Relaxed structures: ZnCO3

In ZnCO3, every Zn atom was replaced by Mg or Cd. Each began in the structure of ZnCO3, and the atoms and the lattice relaxed within its symmetry.

ZnCO3 (R-3c), relaxed in vdW-DF2 (SIESTA):
{"group": "R-3c", "cell": {"a": 4.8, "c": 15.377}, "sites": [["C", "6a", 0, 0, 0.25], ["O", "18e", 0, 0.2758, 0.75], ["Zn", "6b", 0, 0, 0]]}

MgCO3 (R-3c), relaxed in vdW-DF2 (SIESTA):
{"group": "R-3c", "cell": {"a": 4.735, "c": 15.27}, "sites": [["C", "6a", 0, 0, 0.25], ["Mg", "6b", 0, 0, 0], ["O", "18e", 0, 0.2792, 0.75]]}

CdCO3 (R-3c), relaxed in vdW-DF2 (SIESTA):
{"group": "R-3c", "cell": {"a": 5.102, "c": 16.68}, "sites": [["C", "6a", 0, 0, 0.25], ["Cd", "6b", 0, 0, 0], ["O", "18e", 0, 0.26, 0.25]]}

CdCO3 (R-3c), held on the lattice of ZnCO3, relaxed in vdW-DF2 (SIESTA):
{"group": "R-3c", "cell": {"a": 4.8, "c": 15.38}, "sites": [["C", "6a", 0, 0, 0.25], ["Cd", "6b", 0, 0, 0], ["O", "18e", 0, 0.2702, 0.25]]}
